Relaxed structures: VRuS4

In VRuS4 at 5 GPa, every Ru atom was replaced by Mo, W or Ir. Each began in the structure of VRuS4, and the atoms and the lattice relaxed at 5 GPa within its symmetry.

VMoS4 (P21/c), at 5 GPa, spin-polarized, relaxed in PBE (VASP):
{"group": "P2_1/c", "cell": {"a": 5.826, "b": 5.834, "c": 5.833, "beta": 91.15}, "sites": [["Mo", "2d", 0.5, 0, 0.5], ["S", "4e", 0.1323, 0.6365, 0.8655], ["S", "4e", 0.3666, 0.1303, 0.8676], ["V", "2a", 0, 0, 0]]}

VWS4 (P21/c), at 5 GPa, spin-polarized, relaxed in PBE (VASP):
{"group": "P2_1/c", "cell": {"a": 5.841, "b": 5.849, "c": 5.844, "beta": 91.84}, "sites": [["S", "4e", 0.1373, 0.64, 0.8662], ["S", "4e", 0.3627, 0.1363, 0.8588], ["V", "2a", 0, 0, 0], ["W", "2d", 0.5, 0, 0.5]]}

VIrS4 (P21/c), at 5 GPa, spin-polarized, relaxed in PBE (VASP):
{"group": "P2_1/c", "cell": {"a": 5.713, "b": 5.66, "c": 5.67, "beta": 90.57}, "sites": [["Ir", "2d", 0.5, 0, 0.5], ["S", "4e", 0.1233, 0.6259, 0.876], ["S", "4e", 0.3731, 0.1202, 0.8766], ["V", "2a", 0, 0, 0]]}
